Relaxed structures: Hf5S2Se6Te2

In Hf5S2Se6Te2, every Hf atom was replaced by Ti, Ge, Zr or Mo. Each began in the structure of Hf5S2Se6Te2, and the atoms and the lattice relaxed within its symmetry.

Hf5S2Se6Te2 (P3m1), relaxed in rVV10 (our DFT code):
{"group": "P3m1", "cell": {"a": 3.805, "c": 31.345}, "sites": [["Hf", "1b", "1/3", "2/3", 0.0011], ["Hf", "1b", "1/3", "2/3", 0.2147], ["Hf", "1b", "1/3", "2/3", 0.3943], ["Hf", "1b", "1/3", "2/3", 0.5926], ["Hf", "1b", "1/3", "2/3", 0.8052], ["S", "1a", 0, 0, 0.3507], ["S", "1c", "2/3", "1/3", 0.2564], ["Se", "1a", 0, 0, 0.5421], ["Se", "1a", 0, 0, 0.9506], ["Se", "1c", "2/3", "1/3", 0.0517], ["Se", "1c", "2/3", "1/3", 0.4456], ["Se", "1c", "2/3", "1/3", 0.6432], ["Se", "1c", "2/3", "1/3", 0.8542], ["Te", "1a", 0, 0, 0.1532], ["Te", "1a", 0, 0, 0.7444]]}

Hf5S2Se6Te2 (P3m1), relaxed in vdW-DF3-opt1 (Quantum ESPRESSO):
{"group": "P3m1", "cell": {"a": 3.722, "c": 30.996}, "sites": [["Hf", "1b", "1/3", "2/3", 0.0012], ["Hf", "1b", "1/3", "2/3", 0.214], ["Hf", "1b", "1/3", "2/3", 0.3945], ["Hf", "1b", "1/3", "2/3", 0.5927], ["Hf", "1b", "1/3", "2/3", 0.8055], ["S", "1a", 0, 0, 0.3504], ["S", "1c", "2/3", "1/3", 0.2563], ["Se", "1a", 0, 0, 0.542], ["Se", "1a", 0, 0, 0.9504], ["Se", "1c", "2/3", "1/3", 0.0521], ["Se", "1c", "2/3", "1/3", 0.446], ["Se", "1c", "2/3", "1/3", 0.6437], ["Se", "1c", "2/3", "1/3", 0.8549], ["Te", "1a", 0, 0, 0.1522], ["Te", "1a", 0, 0, 0.7441]]}

Hf5S2Se6Te2 (P3m1), relaxed in r2SCAN+rVV10 (our DFT code):
{"group": "P3m1", "cell": {"a": 3.765, "c": 31.392}, "sites": [["Hf", "1b", "1/3", "2/3", 0.0009], ["Hf", "1b", "1/3", "2/3", 0.214], ["Hf", "1b", "1/3", "2/3", 0.3947], ["Hf", "1b", "1/3", "2/3", 0.5929], ["Hf", "1b", "1/3", "2/3", 0.8052], ["S", "1a", 0, 0, 0.3516], ["S", "1c", "2/3", "1/3", 0.2554], ["Se", "1a", 0, 0, 0.5434], ["Se", "1a", 0, 0, 0.9514], ["Se", "1c", "2/3", "1/3", 0.0505], ["Se", "1c", "2/3", "1/3", 0.4449], ["Se", "1c", "2/3", "1/3", 0.6425], ["Se", "1c", "2/3", "1/3", 0.8532], ["Te", "1a", 0, 0, 0.1538], ["Te", "1a", 0, 0, 0.7455]]}

Ge5S2Se6Te2 (P3m1), relaxed in r2SCAN+rVV10 (our DFT code):
{"group": "P3m1", "cell": {"a": 3.557, "c": 31.686}, "sites": [["Ge", "1b", "1/3", "2/3", 0.2188], ["Ge", "1b", "1/3", "2/3", 0.3958], ["Ge", "1b", "1/3", "2/3", 0.5917], ["Ge", "1b", "1/3", "2/3", 0.8089], ["Ge", "1b", "1/3", "2/3", 0.9999], ["S", "1a", 0, 0, 0.3529], ["S", "1c", "2/3", "1/3", 0.2598], ["Se", "1a", 0, 0, 0.5446], ["Se", "1a", 0, 0, 0.9524], ["Se", "1c", "2/3", "1/3", 0.0475], ["Se", "1c", "2/3", "1/3", 0.4429], ["Se", "1c", "2/3", "1/3", 0.6395], ["Se", "1c", "2/3", "1/3", 0.8548], ["Te", "1a", 0, 0, 0.1495], ["Te", "1a", 0, 0, 0.7409]]}

Zr5S2Se6Te2 (P3m1), relaxed in r2SCAN+rVV10 (our DFT code):
{"group": "P3m1", "cell": {"a": 3.8, "c": 31.294}, "sites": [["S", "1a", 0, 0, 0.3515], ["S", "1c", "2/3", "1/3", 0.2556], ["Se", "1a", 0, 0, 0.5431], ["Se", "1a", 0, 0, 0.9508], ["Se", "1c", "2/3", "1/3", 0.0509], ["Se", "1c", "2/3", "1/3", 0.4456], ["Se", "1c", "2/3", "1/3", 0.6431], ["Se", "1c", "2/3", "1/3", 0.8537], ["Te", "1a", 0, 0, 0.1528], ["Te", "1a", 0, 0, 0.7447], ["Zr", "1b", "1/3", "2/3", 0.0008], ["Zr", "1b", "1/3", "2/3", 0.2141], ["Zr", "1b", "1/3", "2/3", 0.3949], ["Zr", "1b", "1/3", "2/3", 0.593], ["Zr", "1b", "1/3", "2/3", 0.8053]]}

Mo5S2Se6Te2 (P3m1), unstable to distortion according to a learned potential, relaxed in vdW-DF3-opt1 (Quantum ESPRESSO):
{"group": "P3m1", "cell": {"a": 3.295, "c": 32.789}, "sites": [["Mo", "1b", "1/3", "2/3", 0.0012], ["Mo", "1b", "1/3", "2/3", 0.2203], ["Mo", "1b", "1/3", "2/3", 0.391], ["Mo", "1b", "1/3", "2/3", 0.5886], ["Mo", "1b", "1/3", "2/3", 0.806], ["S", "1a", 0, 0, 0.3455], ["S", "1c", "2/3", "1/3", 0.2647], ["Se", "1a", 0, 0, 0.5368], ["Se", "1a", 0, 0, 0.9494], ["Se", "1c", "2/3", "1/3", 0.053], ["Se", "1c", "2/3", "1/3", 0.4434], ["Se", "1c", "2/3", "1/3", 0.6404], ["Se", "1c", "2/3", "1/3", 0.8564], ["Te", "1a", 0, 0, 0.1584], ["Te", "1a", 0, 0, 0.7449]]}

Mo5S2Se6Te2 (P3m1), unstable to distortion according to a learned potential, relaxed in r2SCAN+rVV10 (our DFT code):
{"group": "P3m1", "cell": {"a": 3.322, "c": 33.0}, "sites": [["Mo", "1b", "1/3", "2/3", 0.001], ["Mo", "1b", "1/3", "2/3", 0.2191], ["Mo", "1b", "1/3", "2/3", 0.3917], ["Mo", "1b", "1/3", "2/3", 0.5894], ["Mo", "1b", "1/3", "2/3", 0.8054], ["S", "1a", 0, 0, 0.3471], ["S", "1c", "2/3", "1/3", 0.2627], ["Se", "1a", 0, 0, 0.5386], ["Se", "1a", 0, 0, 0.9502], ["Se", "1c", "2/3", "1/3", 0.0518], ["Se", "1c", "2/3", "1/3", 0.443], ["Se", "1c", "2/3", "1/3", 0.6402], ["Se", "1c", "2/3", "1/3", 0.855], ["Te", "1a", 0, 0, 0.1587], ["Te", "1a", 0, 0, 0.7458]]}

Mo5S2Se6Te2 (P3m1), held on the lattice of Hf5S2Se6Te2, spin-polarized, relaxed in rVV10 (our DFT code) (doubtful):
{"group": "P3m1", "cell": {"a": 3.805, "c": 31.345}, "sites": [["Mo", "1b", "1/3", "2/3", 0.2179], ["Mo", "1b", "1/3", "2/3", 0.3957], ["Mo", "1b", "1/3", "2/3", 0.5918], ["Mo", "1b", "1/3", "2/3", 0.8048], ["Mo", "1b", "1/3", "2/3", 0.9981], ["S", "1a", 0, 0, 0.3584], ["S", "1c", "2/3", "1/3", 0.2523], ["Se", "1a", 0, 0, 0.5449], ["Se", "1a", 0, 0, 0.9509], ["Se", "1c", "2/3", "1/3", 0.0451], ["Se", "1c", "2/3", "1/3", 0.4455], ["Se", "1c", "2/3", "1/3", 0.6392], ["Se", "1c", "2/3", "1/3", 0.851], ["Te", "1a", 0, 0, 0.1574], ["Te", "1a", 0, 0, 0.747]]}

Mo5S2Se6Te2 (P3m1), held on the lattice of Hf5S2Se6Te2, spin-polarized, relaxed in r2SCAN+rVV10 (our DFT code) (doubtful):
{"group": "P3m1", "cell": {"a": 3.765, "c": 31.392}, "sites": [["Mo", "1b", "1/3", "2/3", 0.2164], ["Mo", "1b", "1/3", "2/3", 0.3973], ["Mo", "1b", "1/3", "2/3", 0.5921], ["Mo", "1b", "1/3", "2/3", 0.807], ["Mo", "1b", "1/3", "2/3", 0.9965], ["S", "1a", 0, 0, 0.3603], ["S", "1c", "2/3", "1/3", 0.2509], ["Se", "1a", 0, 0, 0.5463], ["Se", "1a", 0, 0, 0.9502], ["Se", "1c", "2/3", "1/3", 0.0424], ["Se", "1c", "2/3", "1/3", 0.4458], ["Se", "1c", "2/3", "1/3", 0.6385], ["Se", "1c", "2/3", "1/3", 0.8499], ["Te", "1a", 0, 0, 0.1574], ["Te", "1a", 0, 0, 0.7492]]}
